Relaxed structures: In4Ga2As3Sb3

One point defect at a time was put into In4Ga2As3Sb3: In-on-As antisite (site 3 of 3); In vacancy (site 3 of 4); Ga-on-Sb antisite (next to 1 Ga and 3 In). The perfect cell has 36 atoms. Its lattice was held, and the atoms relaxed.

In4Ga2As3Sb3 (P1), relaxed in r2SCAN:
36
Lattice="2.0026 -4.3827 -8.5506 9.4932 6.574 -0.0045 9.4932 -6.574 -0.0045" pbc="T T T"
Sb 6.661 -6.574 -7.626
Sb 16.154 -4.383 -7.63
Sb 6.661 -2.192 -7.626
Ga 8.154 -4.383 -7.282
Ga 17.647 -2.192 -7.287
Ga 8.154 0 -7.282
Sb 12.509 -6.575 -6.067
Sb 12.509 -2.192 -6.067
Sb 12.509 2.191 -6.067
In 14.159 -4.383 -5.628
In 4.666 -2.192 -5.624
In 14.159 -0.001 -5.628
Sb 8.84 -4.383 -4.688
Sb 18.333 -2.191 -4.692
Sb 8.84 0 -4.688
In 10.497 -6.574 -4.139
In 10.497 -2.191 -4.139
In 10.497 2.192 -4.139
As 14.811 -4.382 -3.066
As 5.318 -2.191 -3.062
As 14.811 0 -3.066
In 6.784 -4.382 -2.734
In 16.277 -2.191 -2.739
In 6.784 0 -2.734
As 11.609 -2.191 -1.74
As 2.115 0.001 -1.736
As 11.609 2.192 -1.74
Ga 12.917 -4.382 -1.472
Ga 3.424 -2.191 -1.467
Ga 12.917 0 -1.472
As 7.997 -4.383 -0.376
As 7.997 0 -0.376
As 7.997 4.383 -0.376
In 9.494 -6.574 -0.126
In 9.494 -2.191 -0.126
In 9.494 2.191 -0.126

In4Ga2As3Sb3 (P1), relaxed in PBEsol:
36
Lattice="1.9953 -4.3696 -8.5178 9.4367 6.5544 -0.0096 9.4367 -6.5544 -0.0096" pbc="T T T"
Sb 6.627 -6.555 -7.602
Sb 16.063 -4.37 -7.611
Sb 6.627 -2.185 -7.602
Ga 8.11 -4.37 -7.258
Ga 17.546 -2.185 -7.267
Ga 8.11 0 -7.258
Sb 12.438 -6.555 -6.048
Sb 12.438 -2.186 -6.048
Sb 12.438 2.184 -6.048
In 14.081 -4.37 -5.616
In 4.644 -2.186 -5.606
In 14.081 -0.001 -5.616
Sb 8.786 -4.369 -4.674
Sb 18.222 -2.185 -4.683
Sb 8.786 0 -4.674
In 10.432 -6.554 -4.128
In 10.432 -2.184 -4.128
In 10.432 2.185 -4.128
As 14.725 -4.369 -3.063
As 5.289 -2.184 -3.053
As 14.725 0.001 -3.063
In 6.744 -4.369 -2.724
In 16.18 -2.184 -2.734
In 6.744 0 -2.724
As 11.542 -2.184 -1.741
As 2.106 0.001 -1.731
As 11.542 2.186 -1.741
Ga 12.835 -4.369 -1.473
Ga 3.398 -2.184 -1.463
Ga 12.835 0.001 -1.473
As 7.956 -4.37 -0.378
As 7.956 0 -0.378
As 7.956 4.369 -0.378
In 9.441 -6.555 -0.131
In 9.441 -2.185 -0.131
In 9.441 2.185 -0.131

A neutral In-on-As antisite (site 3 of 3) in In4Ga2As3Sb3 (P1), 36-atom cell, relaxed in r2SCAN:
36
Lattice="2.0026 -4.3827 -8.5506 9.4932 6.574 -0.0045 9.4932 -6.574 -0.0045" pbc="T T T"
Sb 6.647 -6.565 -7.605
Sb 16.125 -4.383 -7.585
Sb 6.662 -2.201 -7.618
Ga 8.171 -4.384 -7.319
Ga 8.122 -0.001 -7.227
Ga 17.591 -2.191 -7.081
Sb 12.485 -6.605 -6.142
Sb 12.524 -2.184 -6.088
Sb 12.461 2.198 -6.115
In 4.642 -2.21 -5.653
In 14.109 -4.408 -5.616
In 14.139 0.028 -5.626
Sb 8.921 -4.387 -4.762
Sb 8.849 -0.001 -4.662
Sb 18.29 -2.181 -4.541
In 10.532 -6.592 -4.149
In 10.524 -2.179 -4.147
In 10.487 2.201 -4.142
As 14.784 -4.384 -3.068
As 5.335 -2.204 -3.092
As 14.824 0.033 -3.065
In 6.868 -4.372 -2.848
In 6.761 0.008 -2.762
In 16.215 -2.192 -2.656
As 11.676 -2.153 -1.766
As 2.17 -0.042 -1.752
As 11.618 2.2 -1.749
Ga 12.91 -4.389 -1.454
Ga 3.468 -2.224 -1.47
Ga 12.95 0.042 -1.454
As 7.989 0.056 -0.421
In 7.979 -4.387 -0.268
As 7.951 4.325 -0.318
In 9.509 -2.086 -0.248
In 18.996 -0.123 -0.23
In 9.504 2.199 -0.136

A neutral In-on-As antisite (site 3 of 3) in In4Ga2As3Sb3 (P1), 36-atom cell, relaxed in PBEsol:
36
Lattice="1.9953 -4.3696 -8.5178 9.4367 6.5544 -0.0096 9.4367 -6.5544 -0.0096" pbc="T T T"
Sb 6.61 -6.543 -7.584
Sb 16.028 -4.374 -7.566
Sb 6.629 -2.196 -7.595
Ga 8.129 -4.372 -7.296
Ga 8.078 -0.002 -7.203
Ga 17.47 -2.187 -7.059
Sb 12.417 -6.592 -6.132
Sb 12.455 -2.176 -6.072
Sb 12.394 2.188 -6.101
In 14.025 -4.397 -5.599
In 4.624 -2.208 -5.634
In 14.065 0.026 -5.605
Sb 8.87 -4.375 -4.746
Sb 8.798 -0.001 -4.649
Sb 18.185 -2.171 -4.533
In 10.476 -6.57 -4.141
In 10.461 -2.174 -4.136
In 10.427 2.194 -4.133
As 14.701 -4.368 -3.062
As 5.311 -2.197 -3.083
As 14.748 0.04 -3.057
In 6.838 -4.352 -2.824
In 6.72 0.009 -2.759
In 16.118 -2.182 -2.652
As 11.604 -2.151 -1.763
As 2.154 -0.037 -1.744
As 11.551 2.193 -1.749
Ga 12.824 -4.375 -1.456
Ga 3.439 -2.214 -1.472
Ga 12.864 0.039 -1.46
As 7.949 0.056 -0.43
In 7.934 -4.376 -0.258
In 9.446 -2.082 -0.254
As 7.912 4.312 -0.321
In 18.88 -0.121 -0.236
In 9.451 2.191 -0.144

A neutral In vacancy (site 3 of 4) in In4Ga2As3Sb3 (P1), 36-atom cell, relaxed in r2SCAN:
35
Lattice="2.0026 -4.3827 -8.5506 9.4932 6.574 -0.0045 9.4932 -6.574 -0.0045" pbc="T T T"
Sb 6.647 -6.571 -7.617
Sb 16.151 -4.372 -7.647
Sb 6.651 -2.217 -7.607
Ga 17.714 -2.175 -7.369
Ga 8.15 -0.005 -7.282
Ga 8.217 -4.4 -7.18
Sb 12.484 -6.607 -6.071
Sb 12.491 -2.182 -6.056
Sb 12.537 2.19 -6.105
In 14.156 -4.394 -5.621
In 4.725 -2.197 -5.489
In 14.218 -0.005 -5.5
Sb 18.326 -2.179 -4.726
Sb 8.846 -0.003 -4.682
Sb 8.537 -4.384 -4.52
In 10.449 -6.459 -4.148
In 10.443 -2.312 -4.135
In 10.55 2.214 -4.145
As 14.823 -4.388 -3.061
As 5.5 -2.387 -2.987
As 14.991 0.222 -2.998
In 16.209 -2.109 -2.77
In 6.733 -0.064 -2.72
As 11.599 -2.198 -1.744
As 2.1 0.008 -1.749
As 11.646 2.199 -1.741
Ga 12.997 -0.012 -1.555
Ga 12.905 -4.38 -1.472
Ga 3.513 -2.169 -1.528
As 7.867 -4.387 -0.647
As 8.008 -0.015 -0.365
As 7.992 4.391 -0.4
In 9.417 -6.486 -0.161
In 9.424 -2.294 -0.153
In 9.497 2.197 -0.143

A neutral In vacancy (site 3 of 4) in In4Ga2As3Sb3 (P1), 36-atom cell, relaxed in PBEsol:
35
Lattice="1.9953 -4.3696 -8.5178 9.4367 6.5544 -0.0096 9.4367 -6.5544 -0.0096" pbc="T T T"
Sb 6.606 -6.555 -7.585
Sb 16.061 -4.352 -7.628
Sb 6.608 -2.211 -7.57
Ga 17.632 -2.165 -7.381
Ga 8.105 -0.007 -7.255
Ga 8.158 -4.391 -7.109
Sb 12.395 -6.593 -6.052
Sb 12.477 2.18 -6.096
Sb 12.404 -2.176 -6.026
In 14.068 -4.389 -5.615
In 4.699 -2.184 -5.451
In 14.136 -0.02 -5.471
Sb 18.227 -2.172 -4.739
Sb 8.799 0 -4.661
Sb 8.402 -4.373 -4.428
In 10.363 -6.417 -4.135
In 10.352 -2.333 -4.117
In 10.497 2.21 -4.14
As 14.744 -4.371 -3.061
As 5.522 -2.434 -2.967
As 14.963 0.286 -2.989
In 16.118 -2.088 -2.79
In 6.694 -0.075 -2.704
As 11.536 -2.181 -1.745
As 2.097 0.004 -1.75
As 11.591 2.192 -1.739
Ga 12.941 -0.011 -1.579
Ga 12.826 -4.365 -1.475
Ga 3.509 -2.163 -1.534
As 7.802 -4.374 -0.742
As 7.951 4.382 -0.409
As 7.952 -0.017 -0.338
In 9.36 -6.452 -0.177
In 9.363 -2.299 -0.164
In 9.444 2.186 -0.149

A neutral Ga-on-Sb antisite (next to 1 Ga and 3 In) in In4Ga2As3Sb3 (P1), 36-atom cell, relaxed in r2SCAN:
36
Lattice="2.0026 -4.3827 -8.5506 9.4932 6.574 -0.0045 9.4932 -6.574 -0.0045" pbc="T T T"
Sb 6.652 -6.55 -7.618
Sb 16.18 -4.382 -7.612
Sb 6.673 -2.213 -7.61
Ga 17.639 -2.16 -7.283
Ga 8.157 -0.023 -7.278
Ga 8.214 -4.386 -7.166
Sb 12.488 -6.567 -6.055
Sb 12.487 -2.204 -6.062
Sb 12.505 2.19 -6.066
In 14.153 -4.385 -5.647
In 4.658 -2.186 -5.611
In 14.147 -0.007 -5.608
Ga 8.732 -4.388 -4.771
Sb 18.371 -2.093 -4.684
Sb 8.877 -0.097 -4.686
In 10.481 -6.332 -4.115
In 10.483 -2.426 -4.117
In 10.491 2.191 -4.141
As 14.818 -4.381 -3.077
As 5.319 -2.213 -3.054
As 14.828 0.021 -3.057
In 6.908 -4.375 -2.869
In 16.276 -2.183 -2.755
In 6.772 -0.014 -2.763
As 11.618 -2.204 -1.73
As 2.118 0.017 -1.723
As 11.601 2.184 -1.734
Ga 3.426 -2.191 -1.469
Ga 12.935 0.004 -1.47
Ga 12.937 -4.382 -1.449
As 7.966 -4.373 -0.404
As 7.963 -0.014 -0.392
As 8 4.382 -0.384
In 9.473 -6.55 -0.125
In 9.478 -2.195 -0.122
In 9.468 2.168 -0.124

A neutral Ga-on-Sb antisite (next to 1 Ga and 3 In) in In4Ga2As3Sb3 (P1), 36-atom cell, relaxed in PBEsol:
36
Lattice="1.9953 -4.3696 -8.5178 9.4367 6.5544 -0.0096 9.4367 -6.5544 -0.0096" pbc="T T T"
Sb 6.618 -6.528 -7.596
Sb 16.085 -4.371 -7.592
Sb 6.641 -2.21 -7.579
Ga 17.533 -2.157 -7.257
Ga 8.114 -0.021 -7.254
Ga 8.182 -4.385 -7.15
Sb 12.433 2.183 -6.051
Sb 12.413 -6.541 -6.035
Sb 12.411 -2.185 -6.041
In 14.071 -4.36 -5.631
In 4.638 -2.184 -5.593
In 14.078 -0.003 -5.591
Ga 8.686 -4.363 -4.755
Sb 18.256 -2.1 -4.674
Sb 8.828 -0.092 -4.675
In 10.409 -6.345 -4.108
In 10.412 -2.411 -4.104
In 10.434 2.181 -4.128
As 14.729 -4.367 -3.072
As 5.294 -2.207 -3.047
As 14.747 0.025 -3.048
In 6.876 -4.367 -2.845
In 16.177 -2.178 -2.75
In 6.735 -0.01 -2.766
As 11.556 -2.195 -1.73
As 2.103 0.022 -1.721
As 11.536 2.178 -1.732
Ga 12.848 -4.371 -1.454
Ga 3.394 -2.187 -1.47
Ga 12.847 0.005 -1.471
As 7.923 -4.357 -0.397
As 7.923 -0.012 -0.4
As 7.957 4.37 -0.388
In 9.416 -6.532 -0.131
In 9.43 -2.188 -0.133
In 9.415 2.165 -0.13
